Relaxed structures: Cr4BiSe8

In Cr4BiSe8, one Cr atom in 8 (site 1 of 2) was replaced by Al or Fe. All runs used one cell of 26 atoms, in which the atoms and the lattice relaxed.

Cr4BiSe8 (R-3m), spin-polarized, relaxed in PBEsol (our DFT code):
{"group": "R-3m", "cell": {"a": 7.148, "c": 20.475}, "sites": [["Bi", "3a", 0, 0, 0], ["Cr", "3b", 0, 0, 0.5], ["Cr", "9d", 0, 0.5, 0.5], ["Se", "6c", 0, 0, 0.2355], ["Se", "18h", 0.0002, 0.5001, 0.2352]]}

Al substituting for Cr (site 1 of 2) in Cr4BiSe8 (R-3m), 1 in 8, spin-polarized, relaxed in PBEsol (our DFT code):
{"group": "R-3m", "cell": {"a": 7.185, "c": 40.83}, "sites": [["Al", "3b", 0, 0, 0.5], ["Bi", "6c", 0, 0, 0.2506], ["Cr", "3a", 0, 0, 0], ["Cr", "9d", 0, 0.5, 0.5], ["Cr", "9e", 0, 0.5, 0], ["Se", "6c", 0, 0, 0.1323], ["Se", "6c", 0, 0, 0.3676], ["Se", "18h", 0.0014, 0.5007, 0.6325], ["Se", "18h", 0.0024, 0.5012, 0.8678]]}

Al substituting for Cr (site 1 of 2) in Cr4BiSe8 (R-3m), 1 in 8, spin-polarized, relaxed in r2SCAN (VASP):
{"group": "R-3m", "cell": {"a": 7.293, "c": 40.712}, "sites": [["Al", "3a", 0, 0, 0], ["Bi", "6c", 0, 0, 0.2497], ["Cr", "3b", 0, 0, 0.5], ["Cr", "9d", 0, 0.5, 0.5], ["Cr", "9e", 0, 0.5, 0], ["Se", "6c", 0, 0, 0.1316], ["Se", "6c", 0, 0, 0.3685], ["Se", "18h", 0.0006, 0.5003, 0.6319], ["Se", "18h", 0.0014, 0.5007, 0.1319]]}

Fe substituting for Cr (site 1 of 2) in Cr4BiSe8 (R-3m), 1 in 8, spin-polarized, relaxed in PBEsol (our DFT code):
{"group": "R-3m", "cell": {"a": 7.111, "c": 41.038}, "sites": [["Bi", "6c", 0, 0, 0.2512], ["Cr", "3b", 0, 0, 0.5], ["Cr", "9d", 0, 0.5, 0.5], ["Cr", "9e", 0, 0.5, 0], ["Fe", "3a", 0, 0, 0], ["Se", "6c", 0, 0, 0.1321], ["Se", "6c", 0, 0, 0.3679], ["Se", "18h", 0.0006, 0.5003, 0.1323], ["Se", "18h", 0.0035, 0.5018, 0.6322]]}

Fe substituting for Cr (site 1 of 2) in Cr4BiSe8 (R-3m), 1 in 8, spin-polarized, relaxed in r2SCAN (VASP):
{"group": "R-3m", "cell": {"a": 7.273, "c": 40.742}, "sites": [["Bi", "6c", 0, 0, 0.2506], ["Cr", "3b", 0, 0, 0.5], ["Cr", "9d", 0, 0.5, 0.5], ["Cr", "9e", 0, 0.5, 0], ["Fe", "3a", 0, 0, 0], ["Se", "6c", 0, 0, 0.1315], ["Se", "6c", 0, 0, 0.3684], ["Se", "18h", 0.0013, 0.5007, 0.1318], ["Se", "18h", 0.0015, 0.5008, 0.6315]]}
